Relaxed structures: InGaAl3N5

In InGaAl3N5, one N atom in 15 (next to 2 Al, 1 Ga and 1 In) was replaced by C or O. All runs used one cell of 30 atoms, in which the atoms and the lattice relaxed.

InGaAl3N5 (Cm), relaxed in r2SCAN:
{"group": "Cm", "cell": {"a": 10.593, "b": 3.187, "c": 7.841, "beta": 119.61}, "sites": [["Al", "2a", 0.0082, 0, 0.0153], ["Al", "2a", 0.0911, 0.5, 0.3911], ["Al", "2a", 0.2964, 0.5, 0.188], ["Ga", "2a", 0.2062, 0, 0.8057], ["In", "2a", 0.3971, 0, 0.5966], ["N", "2a", 0.0167, 0, 0.7837], ["N", "2a", 0.1051, 0.5, 0.1576], ["N", "2a", 0.176, 0, 0.5373], ["N", "2a", 0.3104, 0.5, 0.9546], ["N", "2a", 0.3928, 0, 0.3202]]}

InGaAl3N5 (Cm), relaxed in PBEsol:
{"group": "Cm", "cell": {"a": 10.602, "b": 3.191, "c": 7.841, "beta": 119.7}, "sites": [["Al", "2a", 0.008, 0, 0.0152], ["Al", "2a", 0.0915, 0.5, 0.3916], ["Al", "2a", 0.2963, 0.5, 0.1881], ["Ga", "2a", 0.2062, 0, 0.8056], ["In", "2a", 0.397, 0, 0.5964], ["N", "2a", 0.0165, 0, 0.783], ["N", "2a", 0.105, 0.5, 0.1575], ["N", "2a", 0.1765, 0, 0.5378], ["N", "2a", 0.3101, 0.5, 0.9542], ["N", "2a", 0.3929, 0, 0.3206]]}

InGaAl3N5 (Cm), relaxed in r2SCAN+rVV10:
{"group": "Cm", "cell": {"a": 10.576, "b": 3.182, "c": 7.828, "beta": 119.62}, "sites": [["Al", "2a", 0.0082, 0, 0.0153], ["Al", "2a", 0.0911, 0.5, 0.3912], ["Al", "2a", 0.2963, 0.5, 0.1879], ["Ga", "2a", 0.2063, 0, 0.8057], ["In", "2a", 0.3971, 0, 0.5965], ["N", "2a", 0.0168, 0, 0.7838], ["N", "2a", 0.1051, 0.5, 0.1577], ["N", "2a", 0.176, 0, 0.5374], ["N", "2a", 0.3104, 0.5, 0.9545], ["N", "2a", 0.3927, 0, 0.3201]]}

C substituting for N (next to 2 Al, 1 Ga and 1 In) in InGaAl3N5 (Cm), 1 in 15, spin-polarized, relaxed in r2SCAN:
30
Lattice="-5.2758 -4.8135 -0.0032 -5.2758 4.8135 -0.0032 3.8326 0 -6.8651" pbc="T T T"
Al -1.412 -1.605 -6.755
Al -6.689 -0.003 -6.772
Al -1.414 1.607 -6.769
N -0.941 -3.225 -5.816
N -0.941 0.016 -5.816
N -0.945 3.209 -5.797
Al -4.308 -1.605 -5.571
Al 0.949 0.006 -5.572
Al -4.327 1.598 -5.575
N -3.821 -3.216 -4.672
N -3.821 0.007 -4.672
N -3.825 3.209 -4.671
Al -1.979 -3.263 -4.213
Al -1.979 0.054 -4.213
Al -1.978 3.209 -4.185
C -1.692 -1.605 -3.185
N -6.921 -0.031 -3.185
N -1.645 1.636 -3.182
In -4.806 -3.202 -2.766
In -4.806 -0.007 -2.766
In -4.779 3.209 -2.746
N -4.261 -1.605 -1.485
N -9.544 0.006 -1.494
N -4.269 1.599 -1.491
Ga -2.316 -1.605 -1.297
Ga -7.616 0.005 -1.337
Ga -2.34 1.6 -1.334
N -7.104 -1.605 -0.317
N -1.83 0.013 -0.284
N -7.106 1.592 -0.287

C substituting for N (next to 2 Al, 1 Ga and 1 In) in InGaAl3N5 (Cm), 1 in 15, spin-polarized, relaxed in PBEsol:
30
Lattice="-5.2854 -4.8132 -0.0004 -5.2854 4.8132 -0.0004 3.8431 0 -6.8585" pbc="T T T"
Al -6.699 -0.005 -6.76
Al -1.414 1.609 -6.76
Al -1.416 -1.604 -6.743
N -0.941 -3.223 -5.809
N -0.941 0.015 -5.809
N -0.942 3.209 -5.788
Al -4.314 -1.604 -5.56
Al 0.953 0.002 -5.565
Al -4.333 1.602 -5.566
N -3.828 -3.218 -4.662
N -3.828 0.009 -4.662
N -3.822 3.209 -4.664
Al -1.98 -3.255 -4.199
Al -1.98 0.046 -4.199
Al -1.978 3.209 -4.175
C -1.675 -1.604 -3.172
N -6.925 -0.028 -3.171
N -1.64 1.633 -3.171
In -4.813 -3.206 -2.762
In -4.813 -0.003 -2.762
In -4.813 3.209 -2.75
N -4.272 -1.604 -1.485
N -9.555 0.003 -1.491
N -4.27 1.601 -1.491
Ga -2.323 -1.604 -1.305
Ga -7.628 0.003 -1.333
Ga -2.342 1.601 -1.332
N -7.119 -1.604 -0.314
N -1.834 0.011 -0.288
N -7.12 1.594 -0.289

C substituting for N (next to 2 Al, 1 Ga and 1 In) in InGaAl3N5 (Cm), 1 in 15, spin-polarized, relaxed in r2SCAN+rVV10:
30
Lattice="-5.2667 -4.8056 -0.0017 -5.2667 4.8056 -0.0017 3.8279 0 -6.8544" pbc="T T T"
Al -6.676 -0.003 -6.759
Al -1.41 1.605 -6.757
Al -1.409 -1.602 -6.742
N -0.938 -3.22 -5.806
N -0.938 0.016 -5.806
N -0.942 3.204 -5.787
Al -4.299 -1.602 -5.561
Al 0.948 0.006 -5.563
Al -4.318 1.595 -5.565
N -3.813 -3.211 -4.663
N -3.813 0.007 -4.663
N -3.817 3.204 -4.663
Al -1.974 -3.259 -4.205
Al -1.974 0.055 -4.205
Al -1.973 3.204 -4.178
C -1.689 -1.602 -3.177
N -6.909 -0.031 -3.177
N -1.642 1.633 -3.175
In -4.796 -3.197 -2.76
In -4.796 -0.007 -2.76
In -4.769 3.204 -2.742
N -4.253 -1.602 -1.48
N -9.527 0.005 -1.489
N -4.261 1.596 -1.488
Ga -2.312 -1.602 -1.294
Ga -7.601 0.005 -1.333
Ga -2.334 1.597 -1.331
N -7.092 -1.602 -0.315
N -1.827 0.013 -0.284
N -7.093 1.589 -0.286

O substituting for N (next to 2 Al, 1 Ga and 1 In) in InGaAl3N5 (Cm), 1 in 15, relaxed in r2SCAN:
30
Lattice="-5.3238 -4.7755 -0.002 -5.3238 4.7755 -0.002 3.8692 0 -6.8461" pbc="T T T"
Al -1.426 -1.592 -6.756
Al -6.74 -0.008 -6.74
Al -1.416 1.6 -6.738
N -0.945 -3.174 -5.764
N -0.945 -0.009 -5.764
N -0.93 3.184 -5.758
Al -4.342 -1.592 -5.571
Al 0.973 -0.002 -5.548
Al -4.351 1.594 -5.55
N -3.83 -3.183 -4.667
N -3.83 -0.001 -4.667
N -3.807 3.184 -4.673
Al -2.014 -3.21 -4.197
Al -2.014 0.026 -4.197
Al -1.988 3.184 -4.171
O -1.822 -1.592 -3.242
N -6.985 0.01 -3.168
N -1.662 1.582 -3.166
In -4.858 -3.211 -2.769
In -4.858 0.027 -2.769
In -4.832 3.184 -2.746
N -4.309 -1.592 -1.499
N -9.607 0.01 -1.454
N -4.283 1.582 -1.452
Ga -2.41 -1.592 -1.264
Ga -7.689 0 -1.329
Ga -2.365 1.592 -1.327
N -7.151 -1.592 -0.318
N -1.832 -0.004 -0.312
N -7.156 1.596 -0.314

O substituting for N (next to 2 Al, 1 Ga and 1 In) in InGaAl3N5 (Cm), 1 in 15, relaxed in PBEsol:
30
Lattice="-5.3249 -4.7852 0.0028 -5.3249 4.7852 0.0028 3.8763 0 -6.8438" pbc="T T T"
Al -1.423 -1.595 -6.749
Al -6.739 -0.008 -6.73
Al -1.414 1.603 -6.733
N -0.94 -3.182 -5.762
N -0.94 -0.008 -5.762
N -0.927 3.19 -5.754
Al -4.339 -1.595 -5.561
Al 0.976 0 -5.542
Al -4.349 1.595 -5.539
N -3.825 -3.188 -4.655
N -3.825 -0.002 -4.655
N -3.809 3.19 -4.66
Al -2.004 -3.218 -4.189
Al -2.004 0.028 -4.189
Al -1.982 3.19 -4.162
O -1.794 -1.595 -3.231
N -6.979 0.008 -3.155
N -1.654 1.587 -3.158
In -4.856 -3.212 -2.763
In -4.856 0.022 -2.763
In -4.83 3.19 -2.743
N -4.308 -1.595 -1.498
N -9.613 0.008 -1.455
N -4.288 1.587 -1.458
Ga -2.408 -1.595 -1.257
Ga -7.691 0 -1.322
Ga -2.366 1.595 -1.325
N -7.156 -1.595 -0.314
N -1.837 -0.002 -0.309
N -7.162 1.597 -0.307

O substituting for N (next to 2 Al, 1 Ga and 1 In) in InGaAl3N5 (Cm), 1 in 15, relaxed in r2SCAN+rVV10:
30
Lattice="-5.315 -4.7677 -0.0013 -5.315 4.7677 -0.0013 3.8639 0 -6.8337" pbc="T T T"
Al -1.423 -1.589 -6.742
Al -6.728 -0.008 -6.726
Al -1.413 1.597 -6.725
N -0.943 -3.169 -5.753
N -0.943 -0.009 -5.753
N -0.928 3.178 -5.746
Al -4.334 -1.589 -5.56
Al 0.972 -0.002 -5.538
Al -4.343 1.591 -5.539
N -3.823 -3.178 -4.658
N -3.823 -0.001 -4.658
N -3.801 3.178 -4.663
Al -2.009 -3.205 -4.188
Al -2.009 0.026 -4.188
Al -1.984 3.178 -4.161
O -1.819 -1.589 -3.235
N -6.973 0.01 -3.16
N -1.658 1.58 -3.159
In -4.849 -3.205 -2.764
In -4.849 0.027 -2.764
In -4.828 3.178 -2.742
N -4.302 -1.589 -1.496
N -9.59 0.008 -1.451
N -4.275 1.581 -1.449
Ga -2.405 -1.589 -1.262
Ga -7.675 -0.001 -1.326
Ga -2.36 1.59 -1.324
N -7.138 -1.589 -0.317
N -1.829 -0.003 -0.312
N -7.144 1.593 -0.313
